Relaxed structures: AlBNP

A uniaxial stress strained AlBNP along [11-20]. Positive strain is tensile. Indices refer to the conventional cell of the ordered crystal (P-6m2). The atoms and the rest of the lattice relaxed, so that the only stress is the imposed one.

AlBNP (P-6m2), relaxed in PBE+D3(BJ) (VASP):
{"group": "P-6m2", "cell": {"a": 3.157, "c": 6.503}, "sites": [["Al", "1b", 0, 0, 0.5], ["B", "1a", 0, 0, 0], ["N", "1d", "1/3", "2/3", 0.5], ["P", "1e", "2/3", "1/3", 0]]}

AlBNP (P-6m2), relaxed in LDA (GPAW):
{"group": "P-6m2", "cell": {"a": 3.142, "c": 6.545}, "sites": [["Al", "1b", 0, 0, 0.5], ["B", "1a", 0, 0, 0], ["N", "1d", "1/3", "2/3", 0.5], ["P", "1e", "2/3", "1/3", 0]]}

AlBNP (P-6m2), -1.5% uniaxial strain along [11-20], relaxed in PBE+D3(BJ) (VASP):
{"group": "Amm2", "cell": {"a": 6.499, "b": 3.109, "c": 5.498}, "sites": [["Al", "2b", 0.5, 0, 0.9985], ["B", "2a", 0, 0, 0.0011], ["N", "2b", 0.5, 0, 0.6679], ["P", "2a", 0, 0, 0.3325]]}

AlBNP (P-6m2), -1.5% uniaxial strain along [11-20], relaxed in LDA (GPAW):
{"group": "Amm2", "cell": {"a": 6.549, "b": 3.095, "c": 5.474}, "sites": [["Al", "2b", 0.5, 0, 0.9983], ["B", "2a", 0, 0, 0.0013], ["N", "2b", 0.5, 0, 0.6678], ["P", "2a", 0, 0, 0.3326]]}

AlBNP (P-6m2), -3% uniaxial strain along [11-20], relaxed in PBE+D3(BJ) (VASP):
{"group": "Amm2", "cell": {"a": 6.495, "b": 3.062, "c": 5.528}, "sites": [["Al", "2b", 0.5, 0, 0.996], ["B", "2a", 0, 0, 0.0033], ["N", "2b", 0.5, 0, 0.6681], ["P", "2a", 0, 0, 0.3326]]}

AlBNP (P-6m2), -3% uniaxial strain along [11-20], relaxed in LDA (GPAW):
{"group": "Amm2", "cell": {"a": 6.547, "b": 3.048, "c": 5.506}, "sites": [["Al", "2b", 0.5, 0, 0.9967], ["B", "2a", 0, 0, 0.0026], ["N", "2b", 0.5, 0, 0.6689], ["P", "2a", 0, 0, 0.3318]]}

AlBNP (P-6m2), -4.5% uniaxial strain along [11-20], relaxed in PBE+D3(BJ) (VASP):
{"group": "Amm2", "cell": {"a": 6.483, "b": 3.015, "c": 5.559}, "sites": [["Al", "2b", 0.5, 0, 0.9944], ["B", "2a", 0, 0, 0.0046], ["N", "2b", 0.5, 0, 0.6693], ["P", "2a", 0, 0, 0.3318]]}

AlBNP (P-6m2), -4.5% uniaxial strain along [11-20], relaxed in LDA (GPAW):
{"group": "Amm2", "cell": {"a": 6.541, "b": 3.001, "c": 5.538}, "sites": [["Al", "2b", 0.5, 0, 0.9949], ["B", "2a", 0, 0, 0.004], ["N", "2b", 0.5, 0, 0.6699], ["P", "2a", 0, 0, 0.3311]]}

AlBNP (P-6m2), -4.5% uniaxial strain along [11-20], other dimensions held, relaxed in PBE+D3(BJ) (VASP):
{"group": "Amm2", "cell": {"a": 6.503, "b": 3.015, "c": 5.467}, "sites": [["Al", "2b", 0.5, 0, 0.9959], ["B", "2a", 0, 0, 0.0033], ["N", "2b", 0.5, 0, 0.669], ["P", "2a", 0, 0, 0.3318]]}

AlBNP (P-6m2), -4.5% uniaxial strain along [11-20], other dimensions held, relaxed in LDA (GPAW):
{"group": "Amm2", "cell": {"a": 6.545, "b": 3.001, "c": 5.443}, "sites": [["Al", "2b", 0.5, 0, 0.9962], ["B", "2a", 0, 0, 0.003], ["N", "2b", 0.5, 0, 0.6693], ["P", "2a", 0, 0, 0.3315]]}
